Relaxed structures: Sn5Ge3O8

Biaxial strain was applied to Sn5Ge3O8 in the (001) plane. Positive strain is tensile. Indices refer to the conventional cell of the ordered crystal (Imm2). On the tetragonal axes of the simpler crystal in which Ge and Sn aren't told apart, (001) is of the type {001}. The atoms and the rest of the lattice relaxed, so that the only stress is the imposed one.

Sn5Ge3O8 (Imm2), relaxed in rVV10:
{"group": "Imm2", "cell": {"a": 5.363, "b": 5.38, "c": 19.304}, "sites": [["Ge", "2a", 0, 0, 0.9275], ["Ge", "2b", 0, 0.5, 0.0711], ["Ge", "2b", 0, 0.5, 0.3246], ["O", "8e", 0.2455, 0.2545, 0.1226], ["O", "8e", 0.2499, 0.2413, 0.876], ["Sn", "2a", 0, 0, 0.1847], ["Sn", "2a", 0, 0, 0.4383], ["Sn", "2a", 0, 0, 0.6848], ["Sn", "2b", 0, 0.5, 0.5604], ["Sn", "2b", 0, 0.5, 0.814]]}

Sn5Ge3O8 (Imm2), +0.75% biaxial strain in the (001) plane, relaxed in r2SCAN+rVV10:
{"group": "Imm2", "cell": {"a": 5.261, "b": 5.278, "c": 18.503}, "sites": [["Ge", "2a", 0, 0, 0.9278], ["Ge", "2b", 0, 0.5, 0.0708], ["Ge", "2b", 0, 0.5, 0.3237], ["O", "8e", 0.2449, 0.2549, 0.1229], ["O", "8e", 0.2497, 0.2407, 0.8755], ["Sn", "2a", 0, 0, 0.1863], ["Sn", "2a", 0, 0, 0.4394], ["Sn", "2a", 0, 0, 0.6864], ["Sn", "2b", 0, 0.5, 0.5594], ["Sn", "2b", 0, 0.5, 0.8122]]}

Sn5Ge3O8 (Imm2), +0.75% biaxial strain in the (001) plane, relaxed in rVV10:
{"group": "Imm2", "cell": {"a": 5.403, "b": 5.42, "c": 19.174}, "sites": [["Ge", "2a", 0, 0, 0.0711], ["Ge", "2a", 0, 0, 0.3246], ["Ge", "2b", 0, 0.5, 0.9275], ["O", "8e", 0.2453, 0.2454, 0.1227], ["O", "8e", 0.2499, 0.2589, 0.8759], ["Sn", "2a", 0, 0, 0.5606], ["Sn", "2a", 0, 0, 0.8142], ["Sn", "2b", 0, 0.5, 0.1847], ["Sn", "2b", 0, 0.5, 0.438], ["Sn", "2b", 0, 0.5, 0.6848]]}

Sn5Ge3O8 (Imm2), +1.5% biaxial strain in the (001) plane, relaxed in r2SCAN+rVV10:
{"group": "Imm2", "cell": {"a": 5.3, "b": 5.317, "c": 18.406}, "sites": [["Ge", "2a", 0, 0, 0.0709], ["Ge", "2a", 0, 0, 0.3237], ["Ge", "2b", 0, 0.5, 0.9277], ["O", "8e", 0.2447, 0.245, 0.123], ["O", "8e", 0.2497, 0.2595, 0.8755], ["Sn", "2a", 0, 0, 0.5597], ["Sn", "2a", 0, 0, 0.8125], ["Sn", "2b", 0, 0.5, 0.1862], ["Sn", "2b", 0, 0.5, 0.4391], ["Sn", "2b", 0, 0.5, 0.6862]]}

Sn5Ge3O8 (Imm2), +1.5% biaxial strain in the (001) plane, relaxed in rVV10:
{"group": "Imm2", "cell": {"a": 5.443, "b": 5.46, "c": 19.043}, "sites": [["Ge", "2a", 0, 0, 0.0712], ["Ge", "2a", 0, 0, 0.3246], ["Ge", "2b", 0, 0.5, 0.9274], ["O", "8e", 0.2452, 0.2453, 0.1227], ["O", "8e", 0.2498, 0.259, 0.8759], ["Sn", "2a", 0, 0, 0.5608], ["Sn", "2a", 0, 0, 0.8144], ["Sn", "2b", 0, 0.5, 0.1846], ["Sn", "2b", 0, 0.5, 0.4378], ["Sn", "2b", 0, 0.5, 0.6847]]}

Sn5Ge3O8 (Imm2), +2.25% biaxial strain in the (001) plane, relaxed in r2SCAN+rVV10:
{"group": "Imm2", "cell": {"a": 5.339, "b": 5.357, "c": 18.312}, "sites": [["Ge", "2a", 0, 0, 0.9276], ["Ge", "2b", 0, 0.5, 0.0709], ["Ge", "2b", 0, 0.5, 0.3238], ["O", "8e", 0.2445, 0.2551, 0.123], ["O", "8e", 0.2497, 0.2403, 0.8755], ["Sn", "2a", 0, 0, 0.186], ["Sn", "2a", 0, 0, 0.4387], ["Sn", "2a", 0, 0, 0.686], ["Sn", "2b", 0, 0.5, 0.5599], ["Sn", "2b", 0, 0.5, 0.8128]]}

Sn5Ge3O8 (Imm2), +2.25% biaxial strain in the (001) plane, relaxed in rVV10:
{"group": "Imm2", "cell": {"a": 5.484, "b": 5.501, "c": 18.915}, "sites": [["Ge", "2a", 0, 0, 0.9273], ["Ge", "2b", 0, 0.5, 0.0712], ["Ge", "2b", 0, 0.5, 0.3247], ["O", "8e", 0.2451, 0.2548, 0.1227], ["O", "8e", 0.2498, 0.2408, 0.8759], ["Sn", "2a", 0, 0, 0.1845], ["Sn", "2a", 0, 0, 0.4375], ["Sn", "2a", 0, 0, 0.6846], ["Sn", "2b", 0, 0.5, 0.561], ["Sn", "2b", 0, 0.5, 0.8146]]}

Sn5Ge3O8 (Imm2), +2.25% biaxial strain in the (001) plane, other dimensions held, relaxed in r2SCAN+rVV10:
{"group": "Imm2", "cell": {"a": 5.339, "b": 5.357, "c": 18.603}, "sites": [["Ge", "2a", 0, 0, 0.9268], ["Ge", "2b", 0, 0.5, 0.0717], ["Ge", "2b", 0, 0.5, 0.3245], ["O", "8e", 0.2447, 0.2551, 0.1231], ["O", "8e", 0.2497, 0.2404, 0.8755], ["Sn", "2a", 0, 0, 0.1852], ["Sn", "2a", 0, 0, 0.4379], ["Sn", "2a", 0, 0, 0.6853], ["Sn", "2b", 0, 0.5, 0.5607], ["Sn", "2b", 0, 0.5, 0.8135]]}

Sn5Ge3O8 (Imm2), +2.25% biaxial strain in the (001) plane, other dimensions held, relaxed in rVV10:
{"group": "Imm2", "cell": {"a": 5.484, "b": 5.501, "c": 19.305}, "sites": [["Ge", "2a", 0, 0, 0.9264], ["Ge", "2b", 0, 0.5, 0.0722], ["Ge", "2b", 0, 0.5, 0.3256], ["O", "8e", 0.2452, 0.2547, 0.1228], ["O", "8e", 0.2499, 0.2409, 0.8759], ["Sn", "2a", 0, 0, 0.1835], ["Sn", "2a", 0, 0, 0.4366], ["Sn", "2a", 0, 0, 0.6836], ["Sn", "2b", 0, 0.5, 0.562], ["Sn", "2b", 0, 0.5, 0.8155]]}
